Relaxed structures: SnGe4Si

Hydrostatic pressure was applied to SnGe4Si. The atoms and the lattice relaxed at each pressure.

SnGe4Si (Imm2), relaxed in HSE06 (our DFT code):
{"group": "Imm2", "cell": {"a": 4.09, "b": 4.1, "c": 17.38}, "sites": [["Ge", "2a", 0, 0, 0.5843], ["Ge", "2a", 0, 0, 0.9237], ["Ge", "2b", 0, 0.5, 0.0036], ["Ge", "2b", 0, 0.5, 0.6651], ["Si", "2a", 0, 0, 0.2421], ["Sn", "2b", 0, 0.5, 0.3311]]}

SnGe4Si (Imm2), relaxed in r2SCAN (our DFT code):
{"group": "Imm2", "cell": {"a": 4.087, "b": 4.098, "c": 17.364}, "sites": [["Ge", "2a", 0, 0, 0.0038], ["Ge", "2a", 0, 0, 0.6649], ["Ge", "2b", 0, 0.5, 0.5843], ["Ge", "2b", 0, 0.5, 0.924], ["Si", "2b", 0, 0.5, 0.2419], ["Sn", "2a", 0, 0, 0.3312]]}

SnGe4Si (Imm2), relaxed in LDA+SOC (VASP):
{"group": "Imm2", "cell": {"a": 4.07, "b": 4.087, "c": 17.26}, "sites": [["Ge", "2a", 0, 0, 0.0037], ["Ge", "2a", 0, 0, 0.665], ["Ge", "2b", 0, 0.5, 0.5843], ["Ge", "2b", 0, 0.5, 0.9239], ["Si", "2b", 0, 0.5, 0.2419], ["Sn", "2a", 0, 0, 0.3312]]}

SnGe4Si (Imm2), relaxed in rMS-RPBEl (VASP):
{"group": "Imm2", "cell": {"a": 4.104, "b": 4.123, "c": 17.491}, "sites": [["Ge", "2a", 0, 0, 0.5846], ["Ge", "2a", 0, 0, 0.9244], ["Ge", "2b", 0, 0.5, 0.0045], ["Ge", "2b", 0, 0.5, 0.6645], ["Si", "2a", 0, 0, 0.2411], ["Sn", "2b", 0, 0.5, 0.3308]]}

SnGe4Si (Imm2), relaxed in LDA (CP2K):
{"group": "Imm2", "cell": {"a": 4.029, "b": 4.038, "c": 17.071}, "sites": [["Ge", "2a", 0, 0, 0.0036], ["Ge", "2a", 0, 0, 0.6649], ["Ge", "2b", 0, 0.5, 0.5841], ["Ge", "2b", 0, 0.5, 0.9236], ["Si", "2b", 0, 0.5, 0.2423], ["Sn", "2a", 0, 0, 0.3314]]}

SnGe4Si (Imm2), at 1.5 GPa, relaxed in HSE06 (our DFT code):
{"group": "Imm2", "cell": {"a": 4.061, "b": 4.072, "c": 17.264}, "sites": [["Ge", "2a", 0, 0, 0.0037], ["Ge", "2a", 0, 0, 0.6651], ["Ge", "2b", 0, 0.5, 0.5843], ["Ge", "2b", 0, 0.5, 0.9238], ["Si", "2b", 0, 0.5, 0.242], ["Sn", "2a", 0, 0, 0.3311]]}

SnGe4Si (Imm2), at 1.5 GPa, relaxed in PBEsol (our DFT code):
{"group": "Imm2", "cell": {"a": 4.053, "b": 4.069, "c": 17.197}, "sites": [["Ge", "2a", 0, 0, 0.0037], ["Ge", "2a", 0, 0, 0.6649], ["Ge", "2b", 0, 0.5, 0.5844], ["Ge", "2b", 0, 0.5, 0.9241], ["Si", "2b", 0, 0.5, 0.2418], ["Sn", "2a", 0, 0, 0.331]]}

SnGe4Si (Imm2), at 1.5 GPa, relaxed in r2SCAN (our DFT code):
{"group": "Imm2", "cell": {"a": 4.058, "b": 4.069, "c": 17.246}, "sites": [["Ge", "2a", 0, 0, 0.0038], ["Ge", "2a", 0, 0, 0.6649], ["Ge", "2b", 0, 0.5, 0.5843], ["Ge", "2b", 0, 0.5, 0.9241], ["Si", "2b", 0, 0.5, 0.2418], ["Sn", "2a", 0, 0, 0.3312]]}

SnGe4Si (Imm2), at 1.5 GPa, relaxed in rMS-RPBEl (VASP):
{"group": "Imm2", "cell": {"a": 4.066, "b": 4.083, "c": 17.395}, "sites": [["Ge", "2a", 0, 0, 0.0045], ["Ge", "2a", 0, 0, 0.6645], ["Ge", "2b", 0, 0.5, 0.5845], ["Ge", "2b", 0, 0.5, 0.9245], ["Si", "2b", 0, 0.5, 0.2411], ["Sn", "2a", 0, 0, 0.3309]]}

SnGe4Si (Imm2), at 3 GPa, relaxed in HSE06 (our DFT code):
{"group": "Imm2", "cell": {"a": 4.035, "b": 4.046, "c": 17.159}, "sites": [["Ge", "2a", 0, 0, 0.0037], ["Ge", "2a", 0, 0, 0.665], ["Ge", "2b", 0, 0.5, 0.5843], ["Ge", "2b", 0, 0.5, 0.9239], ["Si", "2b", 0, 0.5, 0.2419], ["Sn", "2a", 0, 0, 0.3311]]}

SnGe4Si (Imm2), at 3 GPa, relaxed in PBEsol (our DFT code):
{"group": "Imm2", "cell": {"a": 4.028, "b": 4.04, "c": 17.082}, "sites": [["Ge", "2a", 0, 0, 0.0038], ["Ge", "2a", 0, 0, 0.6649], ["Ge", "2b", 0, 0.5, 0.5843], ["Ge", "2b", 0, 0.5, 0.9242], ["Si", "2b", 0, 0.5, 0.2417], ["Sn", "2a", 0, 0, 0.3311]]}

SnGe4Si (Imm2), at 3 GPa, relaxed in rMS-RPBEl (VASP):
{"group": "Imm2", "cell": {"a": 4.035, "b": 4.051, "c": 17.293}, "sites": [["Ge", "2a", 0, 0, 0.0043], ["Ge", "2a", 0, 0, 0.6645], ["Ge", "2b", 0, 0.5, 0.5845], ["Ge", "2b", 0, 0.5, 0.9245], ["Si", "2b", 0, 0.5, 0.2411], ["Sn", "2a", 0, 0, 0.331]]}

SnGe4Si (Imm2), at 4.5 GPa, relaxed in HSE06 (our DFT code):
{"group": "Imm2", "cell": {"a": 4.012, "b": 4.022, "c": 17.062}, "sites": [["Ge", "2a", 0, 0, 0.5843], ["Ge", "2a", 0, 0, 0.924], ["Ge", "2b", 0, 0.5, 0.0037], ["Ge", "2b", 0, 0.5, 0.665], ["Si", "2a", 0, 0, 0.2418], ["Sn", "2b", 0, 0.5, 0.3311]]}

SnGe4Si (Imm2), at 4.5 GPa, relaxed in PBEsol (our DFT code):
{"group": "Imm2", "cell": {"a": 4.003, "b": 4.015, "c": 16.979}, "sites": [["Ge", "2a", 0, 0, 0.0039], ["Ge", "2a", 0, 0, 0.6649], ["Ge", "2b", 0, 0.5, 0.5843], ["Ge", "2b", 0, 0.5, 0.9243], ["Si", "2b", 0, 0.5, 0.2415], ["Sn", "2a", 0, 0, 0.3311]]}

SnGe4Si (Imm2), at 4.5 GPa, relaxed in r2SCAN (our DFT code):
{"group": "Imm2", "cell": {"a": 4.008, "b": 4.019, "c": 17.042}, "sites": [["Ge", "2a", 0, 0, 0.5842], ["Ge", "2a", 0, 0, 0.9243], ["Ge", "2b", 0, 0.5, 0.0039], ["Ge", "2b", 0, 0.5, 0.6648], ["Si", "2a", 0, 0, 0.2415], ["Sn", "2b", 0, 0.5, 0.3312]]}

SnGe4Si (Imm2), at 4.5 GPa, relaxed in LDA+SOC (VASP):
{"group": "Imm2", "cell": {"a": 3.992, "b": 4.008, "c": 16.935}, "sites": [["Ge", "2a", 0, 0, 0.5843], ["Ge", "2a", 0, 0, 0.9243], ["Ge", "2b", 0, 0.5, 0.0038], ["Ge", "2b", 0, 0.5, 0.6648], ["Si", "2a", 0, 0, 0.2415], ["Sn", "2b", 0, 0.5, 0.3312]]}

SnGe4Si (Imm2), at 4.5 GPa, relaxed in rMS-RPBEl (VASP):
{"group": "Imm2", "cell": {"a": 4.009, "b": 4.025, "c": 17.189}, "sites": [["Ge", "2a", 0, 0, 0.5844], ["Ge", "2a", 0, 0, 0.9246], ["Ge", "2b", 0, 0.5, 0.0041], ["Ge", "2b", 0, 0.5, 0.6646], ["Si", "2a", 0, 0, 0.2412], ["Sn", "2b", 0, 0.5, 0.3312]]}

SnGe4Si (Imm2), at 4.5 GPa, relaxed in LDA (CP2K):
{"group": "Imm2", "cell": {"a": 3.953, "b": 3.961, "c": 16.76}, "sites": [["Ge", "2a", 0, 0, 0.5841], ["Ge", "2a", 0, 0, 0.9239], ["Ge", "2b", 0, 0.5, 0.0037], ["Ge", "2b", 0, 0.5, 0.6647], ["Si", "2a", 0, 0, 0.242], ["Sn", "2b", 0, 0.5, 0.3315]]}
